Computed properties of ScHfRhZn (P4mm)

The starting structure is a calculated one from the Alexandria database (agm005186100).

Method
Structure relaxed by r2SCAN in our DFT code. Also run on that structure: the hybrid HSE06 (our DFT code). Relaxed separately: PBEsol (our DFT code) and the machine-learned potential PET-OMat-S.

Computing times, on virtual CPUs of a shared AMD EPYC server
Method | k-points | One run
r2SCAN (our DFT code) | 13×13×6 | 59 s on 1 CPU
r2SCAN (GPAW) | 13×13×6 | not given
PBEsol (our DFT code) | 13×13×6 | 44 s on 1 CPU
r2SCAN+SOC (our DFT code) | 13×13×6 | 2.1 min on 1 CPU
HSE06 (our DFT code) | 12×12×6 | 1.8 min on 6 CPUs
PET-OMat-S | n/a | under 1 s on 1 CPU
PBEsol+DMFT (w2dynamics) | 10×10×6 | not given
One run is the wall time to compute the 4-atom cell from scratch, at fixed geometry with those k-points, plus any analysis of its bands, orbitals and charges, which differs between methods. DMFT's k-points and times are for primitive cells, which can have fewer atoms, and one run covers its bands and all the iterations of its loop.

The Fermi velocity is from interpolated bands, which at times puts it 10 to 20% too low. HSE06 tends to make a metal's bands too wide and its moments too large, so a GGA is often nearer to measurement. The density of states is a broadened average over interpolated bands, and can be 20% or more from the value at the Fermi level itself.

Structure
The crystal is tetragonal (P4mm). Its primitive cell in extended XYZ format, in Å:
4
Lattice="0 -3.2616 0 -3.2616 0 0 0 0 -6.6057" pbc="T T T"
Sc 0 0 -6.603
Zn -1.631 -1.631 -1.702
Rh -1.631 -1.631 -4.911
Hf 0 0 -3.384

Properties
Property | Method and value
Formation energy (eV/atom) | r2SCAN gives −0.651, PBEsol gives −0.601, PET-OMat-S gives −0.614
Volume per atom (Å³) | r2SCAN gives 17.57, PBEsol gives 17.15, PET-OMat-S gives 17.92
Bulk modulus (GPa) | PBEsol gives 121, PET-OMat-S gives 107
Density of states at E_F (states/eV per atom) | r2SCAN gives 0.73, HSE06 gives 0.53, PBEsol gives 0.80
Shear modulus (GPa) | PBEsol gives 42, PET-OMat-S gives 35
Highest phonon at Γ (cm⁻¹) | PBEsol gives 237, PET-OMat-S gives 231
Mean Fermi velocity (10⁵ m/s) | r2SCAN gives 3.4, HSE06 gives 4.6, PBEsol gives 3.2

It has no band gap in r2SCAN. It has none in HSE06 either. Dynamical mean-field theory (PBEsol+DMFT in w2dynamics; U = 4.5 eV and J = 0.67 eV on Rh d) describes the paramagnet at 600 K. Such results depend on U and J. The paramagnet is a Fermi liquid. It has a mass enhancement of 1.0 and no large unscreened d moment.

Stability
At 0 K, PBEsol finds no imaginary vibration at the zone centre, though PET-OMat-S finds a vibration that is very soft or unstable.